Relaxed structures: Cd2Zn2S3Te

In Cd2Zn2S3Te, every Zn atom was replaced by Mg, Sn or Hg. Each began in the structure of Cd2Zn2S3Te, and the atoms and the lattice relaxed within its symmetry.

Cd2Sn2S3Te (P3m1), held on the lattice of Cd2Zn2S3Te, relaxed in PBEsol (GPAW):
{"group": "P3m1", "cell": {"a": 4.033, "c": 13.538}, "sites": [["Cd", "1c", "2/3", "1/3", 0.2952], ["Cd", "1c", "2/3", "1/3", 0.7274], ["S", "1b", "1/3", "2/3", 0.6841], ["S", "1c", "2/3", "1/3", 0.5247], ["S", "1c", "2/3", "1/3", 0.9117], ["Sn", "1b", "1/3", "2/3", 0.4428], ["Sn", "1b", "1/3", "2/3", 0.9826], ["Te", "1b", "1/3", "2/3", 0.1855]]}
